Relaxed structures: NaFeAlH6

One point defect at a time was put into NaFeAlH6: O interstitial; F interstitial. The perfect cell has 72 atoms. Its lattice was held, and the atoms relaxed.

NaFeAlH6 (P312), relaxed in r2SCAN+rVV10:
{"group": "P312", "cell": {"a": 4.262, "c": 5.007}, "sites": [["Al", "1d", "1/3", "2/3", 0.5], ["Fe", "1f", "2/3", "1/3", 0.5], ["H", "6l", 0.3837, 0.0396, 0.6969], ["Na", "1a", 0, 0, 0]]}

A neutral O interstitial in NaFeAlH6 (P312), 72-atom cell, spin-polarized, relaxed in r2SCAN:
{"group": "P312", "cell": {"a": 8.539, "c": 10.136}, "sites": [["Al", "2g", 0, 0, 0.1796], ["Al", "6l", 0.0065, 0.4945, 0.7464], ["Fe", "2h", "1/3", "2/3", 0.2394], ["Fe", "6l", 0.3413, 0.1617, 0.2565], ["H", "6l", 0.009, 0.2155, 0.1809], ["H", "6l", 0.171, 0.0395, 0.6694], ["H", "6l", 0.1794, 0.5442, 0.1393], ["H", "6l", 0.2037, 0.5101, 0.6653], ["H", "6l", 0.3309, 0.036, 0.845], ["H", "6l", 0.361, 0.0355, 0.3611], ["H", "6l", 0.4492, 0.136, 0.637], ["H", "6l", 0.4808, 0.1562, 0.1566], ["Na", "1e", "2/3", "1/3", 0], ["Na", "1f", "2/3", "1/3", 0.5], ["Na", "3j", 0.1674, 0.3349, 0], ["Na", "3k", 0.1445, 0.2891, 0.5], ["O", "1a", 0, 0, 0]]}

A neutral O interstitial in NaFeAlH6 (P312), 72-atom cell, spin-polarized, relaxed in PBEsol:
{"group": "P312", "cell": {"a": 8.467, "c": 10.335}, "sites": [["Al", "2g", 0, 0, 0.1783], ["Al", "6l", 0.0082, 0.496, 0.7486], ["Fe", "2h", "1/3", "2/3", 0.2245], ["Fe", "6l", 0.3396, 0.1601, 0.2602], ["H", "6l", 0.0215, 0.2311, 0.1936], ["H", "6l", 0.1658, 0.0487, 0.6657], ["H", "6l", 0.1757, 0.5675, 0.1224], ["H", "6l", 0.2265, 0.4984, 0.6873], ["H", "6l", 0.3081, 0.0295, 0.8387], ["H", "6l", 0.3721, 0.0481, 0.3681], ["H", "6l", 0.431, 0.1198, 0.6324], ["H", "6l", 0.4771, 0.1613, 0.1567], ["Na", "1e", "2/3", "1/3", 0], ["Na", "1f", "2/3", "1/3", 0.5], ["Na", "3j", 0.169, 0.3379, 0], ["Na", "3k", 0.1425, 0.2849, 0.5], ["O", "1a", 0, 0, 0]]}

A neutral O interstitial in NaFeAlH6 (P312), 72-atom cell, spin-polarized, relaxed in r2SCAN+rVV10:
{"group": "P312", "cell": {"a": 8.525, "c": 10.015}, "sites": [["Al", "2g", 0, 0, 0.181], ["Al", "6l", 0.0067, 0.4939, 0.7459], ["Fe", "2h", "1/3", "2/3", 0.2387], ["Fe", "6l", 0.3414, 0.1609, 0.2576], ["H", "6l", 0.0111, 0.2177, 0.1824], ["H", "6l", 0.1707, 0.0418, 0.6668], ["H", "6l", 0.1787, 0.5469, 0.1367], ["H", "6l", 0.2052, 0.5088, 0.6652], ["H", "6l", 0.3296, 0.0366, 0.8455], ["H", "6l", 0.3636, 0.0369, 0.3641], ["H", "6l", 0.4471, 0.1343, 0.6344], ["H", "6l", 0.4803, 0.1555, 0.1557], ["Na", "1e", "2/3", "1/3", 0], ["Na", "1f", "2/3", "1/3", 0.5], ["Na", "3j", 0.1677, 0.3354, 0], ["Na", "3k", 0.1442, 0.2885, 0.5], ["O", "1a", 0, 0, 0]]}

A neutral F interstitial in NaFeAlH6 (P312), 72-atom cell, spin-polarized, relaxed in r2SCAN:
{"group": "P312", "cell": {"a": 8.539, "c": 10.136}, "sites": [["Al", "2g", 0, 0, 0.2243], ["Al", "6l", 0.0041, 0.4961, 0.7466], ["F", "1a", 0, 0, 0], ["Fe", "2h", "1/3", "2/3", 0.2441], ["Fe", "6l", 0.3372, 0.1625, 0.2578], ["H", "6l", 0.0008, 0.2006, 0.1754], ["H", "6l", 0.1779, 0.0374, 0.6539], ["H", "6l", 0.1816, 0.5349, 0.145], ["H", "6l", 0.1971, 0.5152, 0.6597], ["H", "6l", 0.3298, 0.0304, 0.8422], ["H", "6l", 0.357, 0.0334, 0.3595], ["H", "6l", 0.4616, 0.1468, 0.6414], ["H", "6l", 0.4812, 0.162, 0.16], ["Na", "1e", "2/3", "1/3", 0], ["Na", "1f", "2/3", "1/3", 0.5], ["Na", "3j", 0.1594, 0.3188, 0], ["Na", "3k", 0.1546, 0.3093, 0.5]]}

A neutral F interstitial in NaFeAlH6 (P312), 72-atom cell, spin-polarized, relaxed in PBEsol:
{"group": "P312", "cell": {"a": 8.467, "c": 10.335}, "sites": [["Al", "2g", 0, 0, 0.2222], ["Al", "6l", 0.006, 0.4963, 0.7479], ["F", "1a", 0, 0, 0], ["Fe", "2h", "1/3", "2/3", 0.2276], ["Fe", "6l", 0.3357, 0.1598, 0.263], ["H", "6l", 0.0159, 0.224, 0.1885], ["H", "6l", 0.1752, 0.0485, 0.6479], ["H", "6l", 0.1761, 0.5597, 0.1257], ["H", "6l", 0.221, 0.4996, 0.684], ["H", "6l", 0.306, 0.0245, 0.8342], ["H", "6l", 0.3701, 0.0455, 0.3679], ["H", "6l", 0.4457, 0.1327, 0.6347], ["H", "6l", 0.4876, 0.1765, 0.1669], ["Na", "1e", "2/3", "1/3", 0], ["Na", "1f", "2/3", "1/3", 0.5], ["Na", "3j", 0.1619, 0.3239, 0], ["Na", "3k", 0.1515, 0.3029, 0.5]]}

A neutral F interstitial in NaFeAlH6 (P312), 72-atom cell, spin-polarized, relaxed in r2SCAN+rVV10:
{"group": "P312", "cell": {"a": 8.525, "c": 10.015}, "sites": [["Al", "2g", 0, 0, 0.2201], ["Al", "6l", 0.0041, 0.495, 0.7466], ["F", "1a", 0, 0, 0], ["Fe", "2h", "1/3", "2/3", 0.2423], ["Fe", "6l", 0.3371, 0.1614, 0.2578], ["H", "6l", 0.0037, 0.2046, 0.1754], ["H", "6l", 0.1768, 0.0394, 0.6534], ["H", "6l", 0.1803, 0.5386, 0.1413], ["H", "6l", 0.1992, 0.5132, 0.6607], ["H", "6l", 0.3287, 0.0316, 0.844], ["H", "6l", 0.3591, 0.0343, 0.3616], ["H", "6l", 0.4589, 0.145, 0.6393], ["H", "6l", 0.482, 0.162, 0.1591], ["Na", "1e", "2/3", "1/3", 0], ["Na", "1f", "2/3", "1/3", 0.5], ["Na", "3j", 0.1626, 0.3251, 0], ["Na", "3k", 0.1531, 0.3063, 0.5]]}
